Crystal record: Rb3SbSeTe3 (R3m)

Rb3SbSeTe3 was derived from Rb3NbSeTe3 (R3m) by replacing Nb by Sb.

We optimised the atoms and lattice with plane-wave r2SCAN in VASP, keeping the symmetry. For comparison we relaxed it with the hybrid HSE06 (VASP), PBEsol (VASP) and the machine-learned potential PET-OMat-S.

Computing times, on virtual CPUs of a shared Intel Xeon server
Method | k-points | One run
r2SCAN (VASP) | 4×4×4 | not given
PBEsol (VASP) | 4×4×4 | not given
rSCAN (GPAW) | 4×4×4 | 7.8 min on 4 CPUs
TASK (GPAW) | 4×4×4 | 4.4 min on 2 CPUs
DD-PBE0 (VASP) | 2×2×2 | not given
HSE06 (VASP) | 2×2×2 | not given
PET-OMat-S | n/a | under 1 s on 1 CPU
One run is the wall time to compute the 8-atom cell from scratch, at fixed geometry with those k-points, plus any analysis of its bands, orbitals and charges, which differs between methods. One run of DD-PBE0 (VASP) leaves out the run for its permittivity. Semilocal runs correct the energies, forces and stresses of HSE06 (VASP) for a coarse k-mesh, and a single run's time leaves them out.

Spin-orbit coupling is left out of the properties listed below, though the crystal holds Sb and Te. The HSE06 k-mesh is coarse, which can put its gap about 0.05 eV off.

Trigonal, R3m (No. 160, hexagonal axes), with a = 12.509 Å, c = 7.457 Å
Se 3a (0, 0, 0.038)
Rb 9b (0.3109, 0.1554, 0.010)
Sb 3a (0, 0, 0.373)
Te 9b (0.2132, 0.4265, 0.159)

Rb has 1 Se at 3.37 and 4 Te at 3.67 to 3.93 Å; Sb has 1 Se at 2.50 and 3 Te at 2.75 Å.

At 0 K, r2SCAN finds almost no stiffness against one strain.

Property | Method and value
Band gap (eV) | r2SCAN gives 1.02, HSE06 gives 1.69, PBEsol gives 0.61
Formation energy (eV/atom) | r2SCAN gives −0.881, HSE06 gives −0.823, PBEsol gives −0.672, PET-OMat-S gives −0.716
Volume per atom (Å³) | r2SCAN gives 42.11, HSE06 gives 43.13, PBEsol gives 39.76, PET-OMat-S gives 43.64
Bulk modulus (GPa) | PET-OMat-S gives 9
Harmonic-mean electron mass (m_e) | r2SCAN gives 0.601, HSE06 gives 0.605, PBEsol gives 0.502
Harmonic-mean hole mass (m_e) | r2SCAN gives 1.09, HSE06 gives 1.10, PBEsol gives 1.00
Highest TO phonon at Γ (cm⁻¹) | PBEsol gives 232, PET-OMat-S gives 229

In r2SCAN the gap is direct; the valence edge is mainly Te p; the conduction edge is mainly Te p and Sb s.